CdMg2ZnS3Se (Cm)

This crystal was modelled from CdZn3S3Se (R3m; itself made from CdZn3S4 by substitution) by replacing 66.7% of the Zn by Mg in an ordered pattern.

How was it computed?
We optimised the atoms and lattice with plane-wave r2SCAN in VASP, keeping the symmetry. We then ran the hybrid HSE06 (VASP) on the result. For comparison we relaxed it with PBEsol (VASP).

Computing times, on virtual CPUs of a shared Intel Xeon server
Method | k-points | One run
r2SCAN (VASP) | 5×5×5 | not given
r2SCAN (GPAW) | 5×5×5 | 3.5 min on 6 CPUs
PBEsol (VASP) | 5×5×5 | not given
r2SCAN+rVV10 (VASP) | 5×5×5 | not given
HSE06 (VASP) | 3×3×3 | not given
One run is the wall time to compute the 8-atom cell from scratch, at fixed geometry with those k-points, plus any analysis of its bands, orbitals and charges, which differs between methods.

The formation energy's elemental references include the S8 molecule.

Where are the atoms?
The crystal is monoclinic (Cm). Its primitive cell in extended XYZ format, in Å:
8
Lattice="3.2652 4.0196 -2.3207 3.3033 -0.009 4.6795 3.3033 -4.0571 -2.332" pbc="T T T"
S 5.75 1.936 1.096
S 5.684 -1.995 1.152
S 5.75 0.018 -2.225
Zn 6.584 1.933 -1.116
Mg 6.604 -0.025 2.287
Mg 6.604 -1.993 -1.122
Se 2.561 -0.063 0.036
Cd 9.822 -0.043 0.025

What does the calculation predict?
Property | Method and value
Band gap (eV) | r2SCAN gives 2.61, HSE06 gives 3.13, PBEsol gives 1.98
Formation energy (eV/atom) | r2SCAN gives −1.220, PBEsol gives −1.011
Volume per atom (Å³) | r2SCAN gives 23.27, PBEsol gives 23.01
Harmonic-mean electron mass (m_e) | r2SCAN gives 0.220, PBEsol gives 0.188
Harmonic-mean hole mass (m_e) | r2SCAN gives 0.56, PBEsol gives 0.48

In r2SCAN the gap is direct; the valence edge is mainly S p and Se p.

What is known of its stability?
At 0 K, PBEsol finds no imaginary vibration at the zone centre. Its r2SCAN energy of mixing from CdZn3S3Se and CdMg3S3Se in the R3m structure is +6 meV/atom.